Relaxed structures: Y4BiAs2Se

In Y4BiAs2Se, one Y atom in 16 (next to 3 As, 2 Bi and 1 Se) was replaced by Zr, Lu or Ta. All runs used one cell of 32 atoms, in which the atoms and the lattice relaxed.

Y4BiAs2Se (P2/m), relaxed in r2SCAN:
{"group": "P2/m", "cell": {"a": 7.252, "b": 4.189, "c": 7.313, "beta": 109.3}, "sites": [["As", "1f", 0, 0.5, 0.5], ["As", "1g", 0.5, 0, 0.5], ["Bi", "1a", 0, 0, 0], ["Se", "1e", 0.5, 0.5, 0], ["Y", "2m", 0.2485, 0, 0.7334], ["Y", "2n", 0.2609, 0.5, 0.2693]]}

Y4BiAs2Se (P2/m), relaxed in PBEsol:
{"group": "P2/m", "cell": {"a": 7.162, "b": 4.133, "c": 7.223, "beta": 109.27}, "sites": [["As", "1f", 0, 0.5, 0.5], ["As", "1g", 0.5, 0, 0.5], ["Bi", "1a", 0, 0, 0], ["Se", "1e", 0.5, 0.5, 0], ["Y", "2m", 0.2501, 0, 0.7342], ["Y", "2n", 0.2624, 0.5, 0.2695]]}

Y4BiAs2Se (P2/m), relaxed in HSE06:
{"group": "P2/m", "cell": {"a": 7.233, "b": 4.178, "c": 7.294, "beta": 109.31}, "sites": [["As", "1f", 0, 0.5, 0.5], ["As", "1g", 0.5, 0, 0.5], ["Bi", "1a", 0, 0, 0], ["Se", "1e", 0.5, 0.5, 0], ["Y", "2m", 0.2487, 0, 0.7337], ["Y", "2n", 0.2609, 0.5, 0.2691]]}

Y4BiAs2Se (P2/m), relaxed in HSE12s:
{"group": "P2/m", "cell": {"a": 7.235, "b": 4.18, "c": 7.295, "beta": 109.31}, "sites": [["As", "1f", 0, 0.5, 0.5], ["As", "1g", 0.5, 0, 0.5], ["Bi", "1a", 0, 0, 0], ["Se", "1e", 0.5, 0.5, 0], ["Y", "2m", 0.2487, 0, 0.7337], ["Y", "2n", 0.2609, 0.5, 0.269]]}

Zr substituting for Y (next to 3 As, 2 Bi and 1 Se) in Y4BiAs2Se (P2/m), 1 in 16, relaxed in r2SCAN:
32
Lattice="4.8098 0 6.8719 -7.2253 8.3335 0.0198 -7.2253 -8.3335 0.0198" pbc="T T T"
Se -10.876 2.083 0.047
Se -3.611 2.083 0.015
Bi -7.184 -8.265 0.059
Bi -7.184 -4.235 0.059
Y -2.463 -4.192 1.825
Y -9.688 0.026 1.845
Y -2.43 -0.008 1.833
Y -2.43 4.175 1.833
Y -5.994 -2.094 1.868
Y -5.983 2.083 1.862
Y -5.994 6.261 1.868
Zr -6.064 -6.25 2.008
As -4.847 -8.29 3.422
As -4.847 -4.21 3.422
As -1.211 -2.096 3.445
As -1.178 2.083 3.421
As -8.436 -2.07 3.465
As -4.81 -0.015 3.457
As -8.431 2.083 3.465
As -4.81 4.182 3.457
Y -3.68 -6.25 5.03
Y -3.649 -2.142 5.041
Y 0.031 0.008 5.04
Y -3.606 2.083 5.009
Y -3.649 6.309 5.041
Y -7.194 -4.175 5.059
Y -7.182 0.004 5.069
Y -7.182 4.163 5.069
Se -6.027 -2.082 6.9
Se 1.198 -2.085 6.88
Bi -2.422 -0.013 6.883
Bi -2.422 4.18 6.883

Zr substituting for Y (next to 3 As, 2 Bi and 1 Se) in Y4BiAs2Se (P2/m), 1 in 16, relaxed in PBEsol:
32
Lattice="4.7543 0 6.7903 -7.1352 8.2227 0.0148 -7.1352 -8.2227 0.0148" pbc="T T T"
Se -3.565 2.056 0.011
Bi -7.094 -8.156 0.053
Bi -7.094 -4.179 0.053
Se -10.756 2.056 0.052
Y -2.437 -4.135 1.798
Y -5.907 -2.065 1.842
Y -9.573 0.023 1.813
Y -2.411 -0.01 1.803
Y -5.896 2.056 1.839
Y -2.411 4.121 1.803
Y -5.907 6.177 1.842
Zr -5.962 -6.167 1.965
As -4.785 -8.18 3.377
As -4.785 -4.155 3.377
As -1.192 -2.067 3.4
As -8.327 -2.044 3.415
As -4.746 -0.016 3.412
As -8.324 2.056 3.419
As -1.156 2.056 3.376
As -4.746 4.128 3.412
Y -3.575 2.056 4.947
Y -3.636 -6.167 4.963
Y -7.094 -4.115 5.003
Y -3.609 -2.114 4.975
Y -7.081 0.002 5.006
Y 0.041 0.003 4.988
Y -7.081 4.109 5.006
Y -3.609 6.226 4.975
Se -5.948 -2.055 6.81
Se 1.188 -2.056 6.795
Bi -2.389 -0.012 6.797
Bi -2.389 4.124 6.797

Zr substituting for Y (next to 3 As, 2 Bi and 1 Se) in Y4BiAs2Se (P2/m), 1 in 16, relaxed in HSE06:
32
Lattice="4.7938 0 6.851 -7.2029 8.3106 0.0209 -7.2029 -8.3106 0.0209" pbc="T T T"
Se -3.601 2.078 0.017
Bi -7.159 -8.238 0.062
Bi -7.159 -4.227 0.062
Se -10.851 2.078 0.054
Y -2.458 -4.182 1.819
Y -9.661 0.027 1.84
Y -2.421 -0.007 1.825
Y -2.421 4.163 1.825
Y -5.976 -2.089 1.861
Y -5.965 2.078 1.855
Y -5.976 6.244 1.861
Zr -6.04 -6.233 2.003
As -4.833 -8.267 3.411
As -4.833 -4.199 3.411
As -1.207 -2.09 3.435
As -4.795 -0.016 3.448
As -1.174 2.078 3.408
As -4.795 4.171 3.448
As -8.41 -2.065 3.456
As -8.405 2.078 3.458
Y -3.674 -6.233 5.018
Y -7.171 -4.168 5.046
Y -3.639 -2.141 5.029
Y 0.031 0.013 5.025
Y -3.589 2.078 4.993
Y -3.639 6.296 5.029
Y -7.161 0.002 5.058
Y -7.161 4.153 5.058
Se -6.01 -2.076 6.881
Se 1.193 -2.079 6.86
Bi -2.417 -0.014 6.863
Bi -2.417 4.169 6.863

Lu substituting for Y (next to 3 As, 2 Bi and 1 Se) in Y4BiAs2Se (P2/m), 1 in 16, relaxed in r2SCAN:
32
Lattice="4.8324 0 6.8868 -7.2435 8.3631 0.0089 -7.2435 -8.3631 0.0089" pbc="T T T"
Bi -7.228 -8.336 0.027
Bi -7.228 -4.208 0.027
Se -10.892 2.091 0.034
Y -2.446 -4.187 1.836
Y -9.689 0.005 1.845
Y -2.444 -0.004 1.838
Y -2.444 4.185 1.838
Lu -6.012 -6.272 1.887
Y -6.004 -2.092 1.862
Y -6.001 2.091 1.863
Y -6.004 6.273 1.862
As -4.84 -8.339 3.434
As -4.84 -4.206 3.434
As -1.207 -2.095 3.448
As -1.185 2.091 3.432
As -8.451 -2.086 3.457
As -4.823 -0.005 3.455
As -8.448 2.091 3.456
As -4.823 4.187 3.455
Y -3.654 -6.272 5.038
Y -3.65 -2.112 5.043
Y -3.646 2.091 5.036
Y -3.65 6.293 5.043
Y -7.212 -4.182 5.064
Y -7.209 0 5.064
Y 0.031 0.001 5.055
Y -7.209 4.181 5.064
Se -6.031 -2.094 6.898
Se 1.212 -2.088 6.889
Bi -2.414 -0.004 6.891
Se 1.21 2.091 6.89
Bi -2.414 4.185 6.891

Lu substituting for Y (next to 3 As, 2 Bi and 1 Se) in Y4BiAs2Se (P2/m), 1 in 16, relaxed in PBEsol:
32
Lattice="4.775 0 6.8051 -7.1543 8.2516 0.0065 -7.1543 -8.2516 0.0065" pbc="T T T"
Bi -7.139 -8.225 0.024
Bi -7.139 -4.153 0.024
Se -10.758 2.063 0.029
Y -2.423 -4.13 1.808
Y -5.919 -2.064 1.838
Y -9.578 0.005 1.814
Y -2.423 -0.004 1.81
Y -5.916 2.063 1.84
Y -2.423 4.129 1.81
Y -5.919 6.19 1.838
Lu -5.925 -6.189 1.864
As -4.779 -8.229 3.392
As -4.779 -4.148 3.392
As -8.345 -2.059 3.412
As -1.191 -2.067 3.405
As -4.763 -0.006 3.412
As -8.343 2.063 3.412
As -1.172 2.063 3.391
As -4.763 4.132 3.412
Y -3.617 -6.189 4.974
Y -7.113 -4.127 5.006
Y -3.613 -2.085 4.98
Y -7.109 0 5.006
Y 0.041 0.001 5
Y -3.61 2.063 4.974
Y -7.109 4.126 5.006
Y -3.613 6.21 4.98
Se -5.955 -2.065 6.813
Se 1.199 -2.06 6.806
Bi -2.382 -0.004 6.807
Se 1.198 2.063 6.808
Bi -2.382 4.13 6.807

Lu substituting for Y (next to 3 As, 2 Bi and 1 Se) in Y4BiAs2Se (P2/m), 1 in 16, relaxed in HSE06:
32
Lattice="4.8202 0 6.8699 -7.2258 8.3454 0.0092 -7.2258 -8.3454 0.0092" pbc="T T T"
Bi -7.213 -8.324 0.024
Bi -7.213 -4.194 0.024
Se -10.86 2.086 0.03
Y -2.439 -4.176 1.831
Y -9.664 0.004 1.84
Y -2.439 -0.003 1.832
Y -2.439 4.176 1.832
Lu -5.996 -6.259 1.877
Y -5.989 -2.086 1.856
Y -5.986 2.086 1.857
Y -5.989 6.259 1.856
As -4.825 -8.327 3.43
As -4.825 -4.191 3.43
As -8.43 -2.083 3.448
As -1.204 -2.09 3.439
As -4.812 -0.004 3.447
As -8.428 2.086 3.448
As -1.188 2.086 3.428
As -4.812 4.177 3.447
Y -3.644 -6.259 5.028
Y -3.641 -2.103 5.032
Y 0.031 0 5.045
Y -3.639 2.086 5.027
Y -3.641 6.276 5.032
Y -7.195 -4.173 5.054
Y -7.192 0 5.054
Y -7.192 4.173 5.054
Se -6.017 -2.089 6.882
Se 1.209 -2.084 6.872
Bi -2.408 -0.003 6.875
Se 1.207 2.086 6.873
Bi -2.408 4.175 6.875

Ta substituting for Y (next to 3 As, 2 Bi and 1 Se) in Y4BiAs2Se (P2/m), 1 in 16, relaxed in r2SCAN:
32
Lattice="4.7855 0 6.852 -7.2205 8.2978 0.0418 -7.2205 -8.2978 0.0418" pbc="T T T"
Se -3.608 2.074 0.043
Bi -7.119 -8.116 0.135
Bi -7.119 -4.33 0.135
Y -2.456 -4.181 1.797
Y -9.676 0.032 1.839
Y -2.417 -0.012 1.831
Y -2.417 4.161 1.831
Y -6.003 -2.104 1.871
Y -5.979 2.074 1.869
Y -6.003 6.253 1.871
Ta -6.212 -6.223 2.295
As -4.869 -8.223 3.396
As -4.869 -4.224 3.396
As -1.231 -2.099 3.449
As -8.452 -2.049 3.491
As -4.808 -0.04 3.464
As -8.44 2.074 3.47
As -1.245 2.074 3.451
As -4.808 4.189 3.464
Y -3.742 -6.223 5.005
Y 0.022 0.04 5.01
Y -3.595 2.074 5.001
Y -7.198 -4.189 5.052
Y -3.672 -2.198 5.063
Y -7.172 0.006 5.073
Y -7.172 4.143 5.073
Y -3.672 6.346 5.063
Se -6.042 -2.078 6.905
Se 1.179 -2.071 6.863
Bi -2.436 -0.033 6.872
Se -6.031 2.074 6.873
Bi -2.436 4.182 6.872

Ta substituting for Y (next to 3 As, 2 Bi and 1 Se) in Y4BiAs2Se (P2/m), 1 in 16, relaxed in PBEsol:
32
Lattice="4.7277 0 6.7764 -7.1216 8.1899 0.0333 -7.1216 -8.1899 0.0333" pbc="T T T"
Se -3.556 2.047 0.031
Bi -7.016 -8.008 0.117
Bi -7.016 -4.277 0.117
Se -10.735 2.047 0.056
Y -2.433 -4.125 1.778
Y -5.909 -2.071 1.84
Y -9.555 0.03 1.811
Y -2.395 -0.017 1.794
Y -5.88 2.047 1.847
Y -2.395 4.112 1.794
Y -5.909 6.166 1.84
Ta -6.083 -6.142 2.225
As -4.803 -8.124 3.354
As -4.803 -4.161 3.354
As -1.208 -2.068 3.403
As -8.329 -2.027 3.436
As -4.729 -0.04 3.417
As -8.321 2.047 3.423
As -1.198 2.047 3.403
As -4.729 4.135 3.417
Y -3.69 -6.142 4.936
Y -3.556 2.047 4.934
Y -7.089 -4.112 5.009
Y -3.619 -2.168 4.998
Y -7.057 0.001 5
Y 0.032 0.017 4.976
Y -7.057 4.094 5
Y -3.619 6.263 4.998
Se -5.952 -2.051 6.817
Se 1.169 -2.044 6.784
Bi -2.403 -0.026 6.789
Bi -2.403 4.121 6.789

Ta substituting for Y (next to 3 As, 2 Bi and 1 Se) in Y4BiAs2Se (P2/m), 1 in 16, relaxed in HSE06:
32
Lattice="4.7702 0 6.8351 -7.1962 8.2791 0.0409 -7.1962 -8.2791 0.0409" pbc="T T T"
Se -3.597 2.07 0.048
Bi -7.092 -8.091 0.131
Bi -7.092 -4.328 0.131
Y -2.451 -4.173 1.79
Y -9.648 0.034 1.831
Y -2.399 -0.008 1.826
Y -2.399 4.147 1.826
Y -5.986 -2.102 1.862
Y -5.961 2.07 1.862
Y -5.986 6.241 1.862
Ta -6.175 -6.209 2.288
As -4.848 -8.211 3.389
As -4.848 -4.207 3.389
As -1.228 -2.093 3.441
As -1.241 2.07 3.439
As -8.424 -2.047 3.482
As -4.792 -0.041 3.455
As -8.411 2.07 3.462
As -4.792 4.18 3.455
Y -3.741 -6.209 4.991
Y -7.171 -4.192 5.03
Y 0.025 0.053 4.989
Y -3.572 2.07 4.986
Y -3.661 -2.202 5.055
Y -7.147 0.003 5.06
Y -7.147 4.136 5.06
Y -3.661 6.341 5.055
Se 1.174 -2.067 6.847
Se -6.022 -2.073 6.888
Bi -2.428 -0.033 6.854
Se -6.034 2.07 6.869
Bi -2.428 4.173 6.854

Ta substituting for Y (next to 3 As, 2 Bi and 1 Se) in Y4BiAs2Se (P2/m), 1 in 16, relaxed in HSE12s:
32
Lattice="4.7712 0 6.8344 -7.1995 8.2801 0.0421 -7.1995 -8.2801 0.0421" pbc="T T T"
Se -3.599 2.07 0.046
Bi -7.094 -8.095 0.136
Bi -7.094 -4.325 0.136
Y -2.452 -4.173 1.79
Y -9.651 0.033 1.832
Y -2.405 -0.01 1.825
Y -2.405 4.15 1.825
Y -5.988 -2.099 1.865
Y -5.963 2.07 1.863
Y -5.988 6.239 1.865
Ta -6.187 -6.21 2.285
As -4.855 -8.206 3.388
As -4.855 -4.214 3.388
As -1.229 -2.094 3.441
As -1.241 2.07 3.441
As -8.428 -2.046 3.484
As -4.793 -0.041 3.455
As -8.416 2.07 3.463
As -4.793 4.181 3.455
Y -3.737 -6.21 4.997
Y -7.176 -4.188 5.036
Y 0.023 0.048 4.994
Y -3.578 2.07 4.986
Y -3.663 -2.2 5.054
Y -7.15 0.005 5.062
Y -7.15 4.135 5.062
Y -3.663 6.34 5.054
Se 1.174 -2.067 6.846
Se -6.026 -2.073 6.889
Bi -2.43 -0.034 6.854
Se -6.028 2.07 6.864
Bi -2.43 4.174 6.854
